Crystal record: SnPb3 (P3m1)

SnPb3 was built from GeSi3 (P3m1; itself made from Si by substitution) by replacing Ge by Sn, then replacing Si by Pb.

The geometry is from LDA (GPAW, 550 eV cutoff) under symmetry constraints. Values from the machine-learned potential PET-OMAD-S and LAK (VASP) follow a separate relaxation.

Computing times, on virtual CPUs of a shared server
Method | k-points | One run
LDA (GPAW) | 11×11×6 | 3.7 min on 2 CPUs
LAK (VASP) | 11×11×6 | not given
PET-OMAD-S | n/a | under 1 s on 1 CPU
One run is the wall time to compute the 4-atom cell from scratch, at fixed geometry with those k-points, plus any analysis of its bands, orbitals and charges, which differs between methods.

The density of states is a broadened average over interpolated bands, and can be 20% or more from the value at the Fermi level itself.

The crystal is trigonal (P3m1). Its primitive cell in fractional coordinates:
a, b, c = 4.724, 4.724, 7.807 Å; α, β, γ = 90°, 90°, 120°
Pb 0.6667 0.3333 0.0644
Pb 0.6667 0.3333 0.4422
Pb 0 0 0.9313
Sn 0 0 0.5621

Property | LDA | PET-OMAD-S | LAK
Formation energy (eV/atom) | 0.255 | 0.206 | 0.100
Volume per atom (Å³) | 37.72 | 39.67 | 44.19
Bulk modulus (GPa) | n/a | 31 | n/a
Density of states within 0.4 eV of E_F (states/eV per atom) | 0.29 | n/a | 0.31

It has no band gap in LDA, and the states at the Fermi level are mainly Pb p and Sn p.

At 0 K, PET-OMAD-S finds a vibration that is very soft or unstable. In LDA it is unstable against its elements.